Relaxed structures: Hf5MoRu4

In Hf5MoRu4, every Ru atom was replaced by Co, Ni or Ir. Each began in the structure of Hf5MoRu4, and the atoms and the lattice relaxed within its symmetry.

Hf5MoRu4 (P4/mmm), relaxed in PBEsol (our DFT code):
{"group": "P4/mmm", "cell": {"a": 3.214, "c": 16.225}, "sites": [["Hf", "1a", 0, 0, 0], ["Hf", "2g", 0, 0, 0.1989], ["Hf", "2g", 0, 0, 0.3973], ["Mo", "1d", 0.5, 0.5, 0.5], ["Ru", "2h", 0.5, 0.5, 0.0985], ["Ru", "2h", 0.5, 0.5, 0.2952]]}

Hf5MoRu4 (P4/mmm), relaxed in optB88-vdW (VASP):
{"group": "P4/mmm", "cell": {"a": 3.242, "c": 16.369}, "sites": [["Hf", "1a", 0, 0, 0], ["Hf", "2g", 0, 0, 0.199], ["Hf", "2g", 0, 0, 0.3977], ["Mo", "1d", 0.5, 0.5, 0.5], ["Ru", "2h", 0.5, 0.5, 0.0984], ["Ru", "2h", 0.5, 0.5, 0.2949]]}

Hf5MoRu4 (P4/mmm), relaxed in MS0 (VASP):
{"group": "P4/mmm", "cell": {"a": 3.217, "c": 16.235}, "sites": [["Hf", "1a", 0, 0, 0], ["Hf", "2g", 0, 0, 0.199], ["Hf", "2g", 0, 0, 0.3977], ["Mo", "1d", 0.5, 0.5, 0.5], ["Ru", "2h", 0.5, 0.5, 0.0984], ["Ru", "2h", 0.5, 0.5, 0.295]]}

Hf5MoRu4 (P4/mmm), relaxed in HSE06 (our DFT code):
{"group": "P4/mmm", "cell": {"a": 3.231, "c": 16.379}, "sites": [["Hf", "1a", 0, 0, 0], ["Hf", "2g", 0, 0, 0.1985], ["Hf", "2g", 0, 0, 0.3967], ["Mo", "1d", 0.5, 0.5, 0.5], ["Ru", "2h", 0.5, 0.5, 0.0981], ["Ru", "2h", 0.5, 0.5, 0.2941]]}

Hf5MoRu4 (P4/mmm), relaxed in HISS (our DFT code):
{"group": "P4/mmm", "cell": {"a": 3.225, "c": 16.377}, "sites": [["Hf", "1a", 0, 0, 0], ["Hf", "2g", 0, 0, 0.1982], ["Hf", "2g", 0, 0, 0.3962], ["Mo", "1d", 0.5, 0.5, 0.5], ["Ru", "2h", 0.5, 0.5, 0.0979], ["Ru", "2h", 0.5, 0.5, 0.2937]]}

Hf5MoRu4 (P4/mmm), relaxed in vdW-DF-cx (SIESTA):
{"group": "P4/mmm", "cell": {"a": 3.224, "c": 16.276}, "sites": [["Hf", "1a", 0, 0, 0], ["Hf", "2g", 0, 0, 0.1989], ["Hf", "2g", 0, 0, 0.3975], ["Mo", "1d", 0.5, 0.5, 0.5], ["Ru", "2h", 0.5, 0.5, 0.0984], ["Ru", "2h", 0.5, 0.5, 0.2952]]}

Hf5MoCo4 (P4/mmm), spin-polarized, relaxed in PBEsol (our DFT code):
{"group": "P4/mmm", "cell": {"a": 3.166, "c": 15.598}, "sites": [["Co", "2h", 0.5, 0.5, 0.098], ["Co", "2h", 0.5, 0.5, 0.2905], ["Hf", "1a", 0, 0, 0], ["Hf", "2g", 0, 0, 0.1965], ["Hf", "2g", 0, 0, 0.3939], ["Mo", "1d", 0.5, 0.5, 0.5]]}

Hf5MoNi4 (P4/mmm), relaxed in PBEsol (our DFT code):
{"group": "P4/mmm", "cell": {"a": 3.194, "c": 15.647}, "sites": [["Hf", "1a", 0, 0, 0], ["Hf", "2g", 0, 0, 0.1962], ["Hf", "2g", 0, 0, 0.3961], ["Mo", "1d", 0.5, 0.5, 0.5], ["Ni", "2h", 0.5, 0.5, 0.1003], ["Ni", "2h", 0.5, 0.5, 0.2932]]}

Hf5MoNi4 (P4/mmm), relaxed in HSE06 (our DFT code):
{"group": "P4/mmm", "cell": {"a": 3.228, "c": 15.808}, "sites": [["Hf", "1a", 0, 0, 0], ["Hf", "2g", 0, 0, 0.1973], ["Hf", "2g", 0, 0, 0.3981], ["Mo", "1d", 0.5, 0.5, 0.5], ["Ni", "2h", 0.5, 0.5, 0.1056], ["Ni", "2h", 0.5, 0.5, 0.2931]]}

Hf5MoNi4 (P4/mmm), relaxed in HISS (our DFT code):
{"group": "P4/mmm", "cell": {"a": 3.222, "c": 15.82}, "sites": [["Hf", "1a", 0, 0, 0], ["Hf", "2g", 0, 0, 0.1974], ["Hf", "2g", 0, 0, 0.3981], ["Mo", "1d", 0.5, 0.5, 0.5], ["Ni", "2h", 0.5, 0.5, 0.1101], ["Ni", "2h", 0.5, 0.5, 0.293]]}

Hf5MoIr4 (P4/mmm), relaxed in PBEsol (our DFT code):
{"group": "P4/mmm", "cell": {"a": 3.309, "c": 15.692}, "sites": [["Hf", "1a", 0, 0, 0], ["Hf", "2g", 0, 0, 0.1991], ["Hf", "2g", 0, 0, 0.4001], ["Ir", "2h", 0.5, 0.5, 0.098], ["Ir", "2h", 0.5, 0.5, 0.2939], ["Mo", "1d", 0.5, 0.5, 0.5]]}

Hf5MoIr4 (P4/mmm), relaxed in optB88-vdW (VASP):
{"group": "P4/mmm", "cell": {"a": 3.341, "c": 15.84}, "sites": [["Hf", "1a", 0, 0, 0], ["Hf", "2g", 0, 0, 0.1992], ["Hf", "2g", 0, 0, 0.4004], ["Ir", "2h", 0.5, 0.5, 0.0978], ["Ir", "2h", 0.5, 0.5, 0.2936], ["Mo", "1d", 0.5, 0.5, 0.5]]}

Hf5MoIr4 (P4/mmm), relaxed in MS0 (VASP):
{"group": "P4/mmm", "cell": {"a": 3.305, "c": 15.65}, "sites": [["Hf", "1a", 0, 0, 0], ["Hf", "2g", 0, 0, 0.1989], ["Hf", "2g", 0, 0, 0.3997], ["Ir", "2h", 0.5, 0.5, 0.0974], ["Ir", "2h", 0.5, 0.5, 0.2929], ["Mo", "1d", 0.5, 0.5, 0.5]]}

Hf5MoIr4 (P4/mmm), relaxed in HSE06 (our DFT code):
{"group": "P4/mmm", "cell": {"a": 3.329, "c": 15.831}, "sites": [["Hf", "1a", 0, 0, 0], ["Hf", "2g", 0, 0, 0.1993], ["Hf", "2g", 0, 0, 0.4011], ["Ir", "2h", 0.5, 0.5, 0.0969], ["Ir", "2h", 0.5, 0.5, 0.2916], ["Mo", "1d", 0.5, 0.5, 0.5]]}

Hf5MoIr4 (P4/mmm), relaxed in HISS (our DFT code):
{"group": "P4/mmm", "cell": {"a": 3.319, "c": 15.845}, "sites": [["Hf", "1a", 0, 0, 0], ["Hf", "2g", 0, 0, 0.199], ["Hf", "2g", 0, 0, 0.4011], ["Ir", "2h", 0.5, 0.5, 0.0967], ["Ir", "2h", 0.5, 0.5, 0.2908], ["Mo", "1d", 0.5, 0.5, 0.5]]}

Hf5MoIr4 (P4/mmm), relaxed in vdW-DF-cx (SIESTA):
{"group": "P4/mmm", "cell": {"a": 3.315, "c": 15.749}, "sites": [["Hf", "1a", 0, 0, 0], ["Hf", "2g", 0, 0, 0.1991], ["Hf", "2g", 0, 0, 0.4002], ["Ir", "2h", 0.5, 0.5, 0.098], ["Ir", "2h", 0.5, 0.5, 0.294], ["Mo", "1d", 0.5, 0.5, 0.5]]}

Hf5MoNi4 (P4/mmm), held on the lattice of Hf5MoRu4, relaxed in r2SCAN (our DFT code):
{"group": "P4/mmm", "cell": {"a": 3.234, "c": 16.367}, "sites": [["Hf", "1a", 0, 0, 0], ["Hf", "2g", 0, 0, 0.1971], ["Hf", "2g", 0, 0, 0.3969], ["Mo", "1d", 0.5, 0.5, 0.5], ["Ni", "2h", 0.5, 0.5, 0.1007], ["Ni", "2h", 0.5, 0.5, 0.2917]]}

Hf5MoNi4 (P4/mmm), held on the lattice of Hf5MoRu4, relaxed in PBEsol (our DFT code):
{"group": "P4/mmm", "cell": {"a": 3.214, "c": 16.226}, "sites": [["Hf", "1a", 0, 0, 0], ["Hf", "2g", 0, 0, 0.1968], ["Hf", "2g", 0, 0, 0.3967], ["Mo", "1d", 0.5, 0.5, 0.5], ["Ni", "2h", 0.5, 0.5, 0.1003], ["Ni", "2h", 0.5, 0.5, 0.2929]]}

Hf5MoNi4 (P4/mmm), held on the lattice of Hf5MoRu4, relaxed in HSE06 (our DFT code):
{"group": "P4/mmm", "cell": {"a": 3.231, "c": 16.379}, "sites": [["Hf", "1a", 0, 0, 0], ["Hf", "2g", 0, 0, 0.1976], ["Hf", "2g", 0, 0, 0.3984], ["Mo", "1d", 0.5, 0.5, 0.5], ["Ni", "2h", 0.5, 0.5, 0.1029], ["Ni", "2h", 0.5, 0.5, 0.2907]]}

Hf5MoNi4 (P4/mmm), held on the lattice of Hf5MoRu4, relaxed in HISS (our DFT code):
{"group": "P4/mmm", "cell": {"a": 3.225, "c": 16.376}, "sites": [["Hf", "1a", 0, 0, 0], ["Hf", "2g", 0, 0, 0.1984], ["Hf", "2g", 0, 0, 0.3987], ["Mo", "1d", 0.5, 0.5, 0.5], ["Ni", "2h", 0.5, 0.5, 0.1129], ["Ni", "2h", 0.5, 0.5, 0.2927]]}
